Relaxed structures: VW3Se5Te3

In VW3Se5Te3, every V atom was replaced by Sn, Hf or Ta. Each began in the structure of VW3Se5Te3, and the atoms and the lattice relaxed within its symmetry.

VW3Se5Te3 (P3m1), spin-polarized, unstable to distortion according to a learned potential, relaxed in LDA (VASP) (doubtful):
{"group": "P3m1", "cell": {"a": 3.33, "c": 26.39}, "sites": [["Se", "1b", "1/3", "2/3", 0.0596], ["Se", "1b", "1/3", "2/3", 0.5703], ["Se", "1b", "1/3", "2/3", 0.8226], ["Se", "1c", "2/3", "1/3", 0.1707], ["Se", "1c", "2/3", "1/3", 0.934], ["Te", "1b", "1/3", "2/3", 0.306], ["Te", "1c", "2/3", "1/3", 0.4452], ["Te", "1c", "2/3", "1/3", 0.6875], ["V", "1a", 0, 0, 0.5142], ["W", "1a", 0, 0, 0.2323], ["W", "1a", 0, 0, 0.7609], ["W", "1a", 0, 0, 0.9968]]}

VW3Se5Te3 (P3m1), spin-polarized, unstable to distortion according to a learned potential, relaxed in r2SCAN+rVV10 (VASP):
{"group": "P3m1", "cell": {"a": 3.428, "c": 26.775}, "sites": [["Se", "1b", "1/3", "2/3", 0.058], ["Se", "1b", "1/3", "2/3", 0.5677], ["Se", "1b", "1/3", "2/3", 0.8215], ["Se", "1c", "2/3", "1/3", 0.1731], ["Se", "1c", "2/3", "1/3", 0.9369], ["Te", "1b", "1/3", "2/3", 0.304], ["Te", "1c", "2/3", "1/3", 0.443], ["Te", "1c", "2/3", "1/3", 0.6908], ["V", "1a", 0, 0, 0.5129], ["W", "1a", 0, 0, 0.2328], ["W", "1a", 0, 0, 0.7619], ["W", "1a", 0, 0, 0.9975]]}

SnW3Se5Te3 (P3m1), unstable to distortion according to a learned potential, relaxed in LDA (VASP):
{"group": "P3m1", "cell": {"a": 3.357, "c": 27.909}, "sites": [["Se", "1b", "1/3", "2/3", 0.0569], ["Se", "1b", "1/3", "2/3", 0.59], ["Se", "1b", "1/3", "2/3", 0.8362], ["Se", "1c", "2/3", "1/3", 0.1595], ["Se", "1c", "2/3", "1/3", 0.9393], ["Sn", "1a", 0, 0, 0.5242], ["Te", "1b", "1/3", "2/3", 0.2862], ["Te", "1c", "2/3", "1/3", 0.4047], ["Te", "1c", "2/3", "1/3", 0.7093], ["W", "1a", 0, 0, 0.2172], ["W", "1a", 0, 0, 0.7785], ["W", "1a", 0, 0, 0.9981]]}

SnW3Se5Te3 (P3m1), unstable to distortion according to a learned potential, relaxed in r2SCAN+rVV10 (VASP):
{"group": "P3m1", "cell": {"a": 3.444, "c": 28.595}, "sites": [["Se", "1b", "1/3", "2/3", 0.0538], ["Se", "1b", "1/3", "2/3", 0.5918], ["Se", "1b", "1/3", "2/3", 0.8336], ["Se", "1c", "2/3", "1/3", 0.1606], ["Se", "1c", "2/3", "1/3", 0.9411], ["Sn", "1a", 0, 0, 0.5308], ["Te", "1b", "1/3", "2/3", 0.2825], ["Te", "1c", "2/3", "1/3", 0.4024], ["Te", "1c", "2/3", "1/3", 0.7116], ["W", "1a", 0, 0, 0.2161], ["W", "1a", 0, 0, 0.7781], ["W", "1a", 0, 0, 0.9975]]}

HfW3Se5Te3 (P3m1), unstable to distortion according to a learned potential, relaxed in LDA (VASP):
{"group": "P3m1", "cell": {"a": 3.419, "c": 25.913}, "sites": [["Hf", "1a", 0, 0, 0.5134], ["Se", "1b", "1/3", "2/3", 0.0592], ["Se", "1b", "1/3", "2/3", 0.5773], ["Se", "1b", "1/3", "2/3", 0.8273], ["Se", "1c", "2/3", "1/3", 0.1668], ["Se", "1c", "2/3", "1/3", 0.9352], ["Te", "1b", "1/3", "2/3", 0.3009], ["Te", "1c", "2/3", "1/3", 0.4352], ["Te", "1c", "2/3", "1/3", 0.6934], ["W", "1a", 0, 0, 0.2278], ["W", "1a", 0, 0, 0.7662], ["W", "1a", 0, 0, 0.9972]]}

HfW3Se5Te3 (P3m1), unstable to distortion according to a learned potential, relaxed in r2SCAN+rVV10 (VASP):
{"group": "P3m1", "cell": {"a": 3.523, "c": 26.319}, "sites": [["Hf", "1a", 0, 0, 0.5107], ["Se", "1b", "1/3", "2/3", 0.0576], ["Se", "1b", "1/3", "2/3", 0.5724], ["Se", "1b", "1/3", "2/3", 0.8248], ["Se", "1c", "2/3", "1/3", 0.171], ["Se", "1c", "2/3", "1/3", 0.9384], ["Te", "1b", "1/3", "2/3", 0.3001], ["Te", "1c", "2/3", "1/3", 0.4354], ["Te", "1c", "2/3", "1/3", 0.6957], ["W", "1a", 0, 0, 0.2297], ["W", "1a", 0, 0, 0.7661], ["W", "1a", 0, 0, 0.998]]}

TaW3Se5Te3 (P3m1), unstable to distortion according to a learned potential, relaxed in LDA (VASP):
{"group": "P3m1", "cell": {"a": 3.36, "c": 26.495}, "sites": [["Se", "1b", "1/3", "2/3", 0.0591], ["Se", "1b", "1/3", "2/3", 0.575], ["Se", "1b", "1/3", "2/3", 0.8266], ["Se", "1c", "2/3", "1/3", 0.1677], ["Se", "1c", "2/3", "1/3", 0.9353], ["Ta", "1a", 0, 0, 0.5122], ["Te", "1b", "1/3", "2/3", 0.3013], ["Te", "1c", "2/3", "1/3", 0.438], ["Te", "1c", "2/3", "1/3", 0.6933], ["W", "1a", 0, 0, 0.2285], ["W", "1a", 0, 0, 0.7658], ["W", "1a", 0, 0, 0.9972]]}

TaW3Se5Te3 (P3m1), unstable to distortion according to a learned potential, relaxed in r2SCAN+rVV10 (VASP):
{"group": "P3m1", "cell": {"a": 3.45, "c": 26.84}, "sites": [["Se", "1b", "1/3", "2/3", 0.0577], ["Se", "1b", "1/3", "2/3", 0.5715], ["Se", "1b", "1/3", "2/3", 0.8236], ["Se", "1c", "2/3", "1/3", 0.1716], ["Se", "1c", "2/3", "1/3", 0.9377], ["Ta", "1a", 0, 0, 0.5107], ["Te", "1b", "1/3", "2/3", 0.3014], ["Te", "1c", "2/3", "1/3", 0.4388], ["Te", "1c", "2/3", "1/3", 0.694], ["W", "1a", 0, 0, 0.2307], ["W", "1a", 0, 0, 0.7645], ["W", "1a", 0, 0, 0.9977]]}

SnW3Se5Te3 (P3m1), held on the lattice of VW3Se5Te3, relaxed in rVV10 (our DFT code):
{"group": "P3m1", "cell": {"a": 3.462, "c": 26.859}, "sites": [["Se", "1b", "1/3", "2/3", 0.0586], ["Se", "1b", "1/3", "2/3", 0.5915], ["Se", "1b", "1/3", "2/3", 0.8347], ["Se", "1c", "2/3", "1/3", 0.1599], ["Se", "1c", "2/3", "1/3", 0.9364], ["Sn", "1a", 0, 0, 0.5236], ["Te", "1b", "1/3", "2/3", 0.2919], ["Te", "1c", "2/3", "1/3", 0.4085], ["Te", "1c", "2/3", "1/3", 0.7028], ["W", "1a", 0, 0, 0.2202], ["W", "1a", 0, 0, 0.7746], ["W", "1a", 0, 0, 0.9975]]}

SnW3Se5Te3 (P3m1), held on the lattice of VW3Se5Te3, relaxed in LDA (VASP):
{"group": "P3m1", "cell": {"a": 3.329, "c": 26.39}, "sites": [["Se", "1b", "1/3", "2/3", 0.0598], ["Se", "1b", "1/3", "2/3", 0.5922], ["Se", "1b", "1/3", "2/3", 0.8373], ["Se", "1c", "2/3", "1/3", 0.1579], ["Se", "1c", "2/3", "1/3", 0.9355], ["Sn", "1a", 0, 0, 0.5221], ["Te", "1b", "1/3", "2/3", 0.2919], ["Te", "1c", "2/3", "1/3", 0.4073], ["Te", "1c", "2/3", "1/3", 0.7031], ["W", "1a", 0, 0, 0.2189], ["W", "1a", 0, 0, 0.7764], ["W", "1a", 0, 0, 0.9976]]}

SnW3Se5Te3 (P3m1), held on the lattice of VW3Se5Te3, relaxed in r2SCAN+rVV10 (VASP):
{"group": "P3m1", "cell": {"a": 3.429, "c": 26.773}, "sites": [["Se", "1b", "1/3", "2/3", 0.0575], ["Se", "1b", "1/3", "2/3", 0.5911], ["Se", "1b", "1/3", "2/3", 0.8343], ["Se", "1c", "2/3", "1/3", 0.1602], ["Se", "1c", "2/3", "1/3", 0.9377], ["Sn", "1a", 0, 0, 0.5258], ["Te", "1b", "1/3", "2/3", 0.29], ["Te", "1c", "2/3", "1/3", 0.4063], ["Te", "1c", "2/3", "1/3", 0.7048], ["W", "1a", 0, 0, 0.2193], ["W", "1a", 0, 0, 0.7754], ["W", "1a", 0, 0, 0.9976]]}
